Relaxed structures: InGa2N3

In InGa2N3, every N atom was replaced by P, As or Sb. Each began in the structure of InGa2N3, and the atoms and the lattice relaxed within its symmetry.

InGa2N3 (Cm), relaxed in PBE (VASP):
{"group": "Cm", "cell": {"a": 12.359, "b": 3.332, "c": 7.947, "beta": 105.23}, "sites": [["Ga", "2a", 0.0564, 0, 0.6048], ["Ga", "2a", 0.1109, 0, 0.2245], ["Ga", "2a", 0.2194, 0.5, 0.95], ["Ga", "2a", 0.3917, 0, 0.2766], ["In", "2a", 0.2757, 0.5, 0.552], ["In", "2a", 0.4469, 0, 0.8931], ["N", "2a", 0.0204, 0.5, 0.1686], ["N", "2a", 0.0766, 0.5, 0.7537], ["N", "2a", 0.169, 0, 0.4742], ["N", "2a", 0.2355, 0, 0.1011], ["N", "2a", 0.3375, 0.5, 0.8295], ["N", "2a", 0.4099, 0.5, 0.422]]}

InGa2P3 (Cm), relaxed in PBE (VASP):
{"group": "Cm", "cell": {"a": 14.873, "b": 3.985, "c": 9.539, "beta": 105.83}, "sites": [["Ga", "2a", 0.0566, 0, 0.6072], ["Ga", "2a", 0.1115, 0, 0.2227], ["Ga", "2a", 0.2193, 0.5, 0.949], ["Ga", "2a", 0.3911, 0, 0.2761], ["In", "2a", 0.2774, 0.5, 0.5524], ["In", "2a", 0.4464, 0, 0.8913], ["P", "2a", 0.0186, 0.5, 0.1643], ["P", "2a", 0.0739, 0.5, 0.757], ["P", "2a", 0.1722, 0, 0.4776], ["P", "2a", 0.2354, 0, 0.1005], ["P", "2a", 0.3396, 0.5, 0.8273], ["P", "2a", 0.408, 0.5, 0.4247]]}

InGa2As3 (Cm), relaxed in PBE (VASP):
{"group": "Cm", "cell": {"a": 15.507, "b": 4.156, "c": 9.946, "beta": 105.86}, "sites": [["As", "2a", 0.0184, 0.5, 0.1635], ["As", "2a", 0.0735, 0.5, 0.7572], ["As", "2a", 0.173, 0, 0.4782], ["As", "2a", 0.2354, 0, 0.1003], ["As", "2a", 0.34, 0.5, 0.8271], ["As", "2a", 0.4077, 0.5, 0.4251], ["Ga", "2a", 0.0566, 0, 0.6073], ["Ga", "2a", 0.1116, 0, 0.2227], ["Ga", "2a", 0.2192, 0.5, 0.9487], ["Ga", "2a", 0.3909, 0, 0.2761], ["In", "2a", 0.2776, 0.5, 0.5529], ["In", "2a", 0.4462, 0, 0.891]]}
